Relaxed structures: Ta3WCu4Al4

One point defect at a time was put into Ta3WCu4Al4: Cu-on-Al antisite (next to 2 Al, 4 Cu and 6 Ta); Ta vacancy (next to 7 Al, 5 Cu and 4 Ta); Ta vacancy (next to 5 Al, 7 Cu, 3 Ta and 1 W). The perfect cell has 36 atoms. Its lattice was held, and the atoms relaxed.

A neutral Cu-on-Al antisite (next to 2 Al, 4 Cu and 6 Ta) in Ta3WCu4Al4 (Cm), 36-atom cell, relaxed in r2SCAN:
36
Lattice="-0.0008 0 7.9891 8.4608 0 -0.0008 -4.2304 7.5021 0.0004" pbc="T T T"
Cu 1.384 0 0.021
Al 3.442 1.212 0.006
Cu 5.598 2.493 0.001
Al -0.789 3.701 0.007
Al 3.441 3.801 0.007
Cu 1.367 5.009 0.001
Al -0.789 6.29 0.006
Ta 5.631 0 1.548
Ta 1.385 2.499 1.555
Ta 5.615 5.003 1.555
Al 0.05 0 2.106
Al 4.291 2.501 2.117
Al 0.061 5.001 2.117
W 2.861 0 2.485
W -1.366 2.5 2.481
W 2.865 5.003 2.481
Cu 7.045 0 4.016
Cu 4.99 1.197 4.002
Cu 0.742 1.282 4.022
Cu 2.788 2.49 3.992
Cu 0.751 3.693 4.003
Cu 4.981 3.809 4.002
Cu -1.443 5.012 3.992
Cu -3.489 6.22 4.023
Cu 0.76 6.305 4.003
Ta 2.814 0 5.39
Ta -1.364 2.488 5.373
Ta 2.867 5.014 5.373
Al 4.271 2.503 5.897
Al 0.041 5 5.897
Cu 0.016 0 5.979
Ta 5.609 0 6.49
Ta 1.393 2.497 6.499
Ta 5.624 5.005 6.499
Al 7.691 1.276 7.938
Al 3.461 6.226 7.938

A neutral Cu-on-Al antisite (next to 2 Al, 4 Cu and 6 Ta) in Ta3WCu4Al4 (Cm), 36-atom cell, relaxed in PBEsol:
36
Lattice="-0.0014 0 7.9592 8.4309 0 -0.0014 -4.2155 7.4801 0.0007" pbc="T T T"
Cu 1.378 0 0.023
Al 3.428 1.208 0.006
Cu 5.578 2.485 0.003
Al -0.789 3.69 0.008
Al 3.427 3.79 0.007
Cu 1.362 4.995 0.004
Al -0.788 6.272 0.007
Ta 5.612 0 1.546
Ta 1.379 2.492 1.553
Ta 5.595 4.988 1.552
Al 0.05 0 2.099
Al 4.278 2.493 2.109
Al 0.063 4.987 2.109
W 2.851 0 2.482
W -1.36 2.492 2.478
W 2.855 4.988 2.478
Cu 7.02 0 4.002
Cu 4.973 1.191 3.986
Cu 0.739 1.278 4.007
Cu 2.777 2.482 3.976
Cu 0.748 3.679 3.986
Cu 4.964 3.801 3.986
Cu -1.439 4.998 3.976
Cu -3.476 6.202 4.008
Cu 0.758 6.289 3.986
Ta 2.8 0 5.369
Ta -1.358 2.478 5.352
Ta 2.858 5.002 5.351
Al 4.259 2.496 5.872
Al 0.044 4.984 5.873
Cu 0.019 0 5.955
Ta 5.588 0 6.46
Ta 1.386 2.488 6.469
Ta 5.602 4.992 6.469
Al 7.662 1.272 7.905
Al 3.446 6.208 7.906

A neutral Ta vacancy (next to 7 Al, 5 Cu and 4 Ta) in Ta3WCu4Al4 (Cm), 36-atom cell, relaxed in r2SCAN:
35
Lattice="-0.0008 0 7.9891 8.4608 0 -0.0008 -4.2304 7.5021 0.0004" pbc="T T T"
Cu 1.359 0 0.019
Al 3.422 1.226 0.018
Al 7.661 1.281 0.007
Cu 5.585 2.507 0.011
Al -0.8 3.701 0.012
Al 3.431 3.801 0.011
Cu 1.355 4.995 0.012
Al 3.43 6.221 0.007
Al -0.808 6.276 0.019
Ta 1.383 2.49 1.541
Ta 5.613 5.012 1.54
Ta 5.623 0 1.59
Al 0.031 0 2.115
Al 4.292 2.5 2.111
Al 0.061 5.002 2.111
W 2.86 0 2.488
W -1.363 2.503 2.486
W 2.867 4.999 2.485
Cu 7.029 0 4.029
Cu 4.981 1.208 4.009
Cu 0.774 1.296 3.988
Cu 2.801 2.516 3.992
Cu 0.753 3.696 3.994
Cu 4.984 3.806 3.994
Cu -1.429 4.986 3.992
Cu -3.456 6.206 3.988
Cu 0.751 6.294 4.01
Ta 2.914 0 5.357
Ta -1.389 2.473 5.355
Ta 2.841 5.029 5.354
Al 0.121 0 5.896
Al 4.265 2.535 5.908
Al 0.035 4.967 5.908
Ta 1.386 2.492 6.495
Ta 5.616 5.01 6.495

A neutral Ta vacancy (next to 7 Al, 5 Cu and 4 Ta) in Ta3WCu4Al4 (Cm), 36-atom cell, relaxed in PBEsol:
35
Lattice="-0.0014 0 7.9592 8.4309 0 -0.0014 -4.2155 7.4801 0.0007" pbc="T T T"
Cu 1.352 0 0.019
Al 3.409 1.221 0.017
Al 7.624 1.276 0.001
Cu 5.565 2.507 0.017
Al -0.797 3.69 0.01
Al 3.418 3.79 0.009
Cu 1.349 4.973 0.018
Al 3.409 6.204 0.002
Al -0.806 6.259 0.018
Ta 1.377 2.482 1.539
Ta 5.593 4.998 1.538
Ta 5.602 0 1.593
Al 0.031 0 2.104
Al 4.277 2.493 2.104
Al 0.061 4.987 2.105
W 2.849 0 2.481
W -1.358 2.496 2.479
W 2.857 4.984 2.478
Cu 7.004 0 4.011
Cu 4.964 1.202 3.993
Cu 0.77 1.294 3.971
Cu 2.791 2.507 3.979
Cu 0.753 3.685 3.981
Cu 4.968 3.795 3.98
Cu -1.424 4.973 3.98
Cu -3.446 6.186 3.972
Cu 0.749 6.278 3.993
Ta 2.898 0 5.334
Ta -1.379 2.472 5.331
Ta 2.837 5.008 5.33
Al 0.117 0 5.872
Al 4.259 2.519 5.886
Al 0.044 4.961 5.887
Ta 1.381 2.484 6.466
Ta 5.596 4.996 6.466

A neutral Ta vacancy (next to 5 Al, 7 Cu, 3 Ta and 1 W) in Ta3WCu4Al4 (Cm), 36-atom cell, relaxed in r2SCAN:
35
Lattice="-0.0008 0 7.9891 8.4608 0 -0.0008 -4.2304 7.5021 0.0004" pbc="T T T"
Cu 1.363 0 0.039
Al 3.447 1.216 0.036
Cu 5.595 2.525 0.008
Al -0.779 3.705 0.012
Al 3.451 3.797 0.012
Cu 1.365 4.977 0.009
Al -0.783 6.286 0.036
Ta 5.597 0 1.541
Ta 1.388 2.482 1.542
Ta 5.619 5.02 1.541
Al 0.032 0 2.116
Al 4.291 2.511 2.119
Al 0.061 4.991 2.12
W 2.851 0 2.472
W -1.363 2.495 2.483
W 2.868 5.007 2.482
Cu 7.021 0 3.988
Cu 4.984 1.203 4.005
Cu 0.75 1.303 3.994
Cu 2.798 2.508 3.999
Cu 0.761 3.694 3.988
Cu 4.991 3.808 3.988
Cu -1.433 4.994 3.999
Cu -3.48 6.2 3.994
Cu 0.753 6.299 4.006
Ta -1.371 2.491 5.412
Ta 2.859 5.011 5.412
Al 0.058 0 5.898
Al 4.291 2.535 5.901
Al 0.061 4.967 5.901
Ta 5.577 0 6.458
Ta 1.405 2.475 6.479
Ta -2.826 5.027 6.479
Al 7.652 1.279 7.984
Al 3.421 6.223 7.984

A neutral Ta vacancy (next to 5 Al, 7 Cu, 3 Ta and 1 W) in Ta3WCu4Al4 (Cm), 36-atom cell, relaxed in PBEsol:
35
Lattice="-0.0014 0 7.9592 8.4309 0 -0.0014 -4.2155 7.4801 0.0007" pbc="T T T"
Cu 1.356 0 0.047
Al 3.431 1.212 0.033
Cu 5.574 2.517 0.009
Al -0.779 3.693 0.012
Al 3.437 3.787 0.011
Cu 1.359 4.963 0.01
Al -0.785 6.268 0.034
Ta 5.575 0 1.538
Ta 1.382 2.475 1.54
Ta 5.598 5.005 1.539
Al 0.033 0 2.109
Al 4.276 2.501 2.11
Al 0.061 4.98 2.111
W 2.842 0 2.466
W -1.358 2.488 2.479
W 2.857 4.992 2.479
Cu 6.998 0 3.977
Cu 4.969 1.198 3.988
Cu 0.746 1.303 3.976
Cu 2.787 2.504 3.982
Cu 0.757 3.684 3.973
Cu 4.973 3.796 3.972
Cu -1.429 4.976 3.983
Cu -3.47 6.177 3.977
Cu 0.753 6.282 3.989
Ta -1.365 2.482 5.392
Ta 2.85 4.998 5.392
Al 0.079 0 5.875
Al 4.274 2.521 5.876
Al 0.059 4.959 5.876
Ta 5.563 0 6.428
Ta 1.396 2.475 6.45
Ta -2.819 5.005 6.451
Al 7.622 1.275 7.952
Al 3.407 6.205 7.953
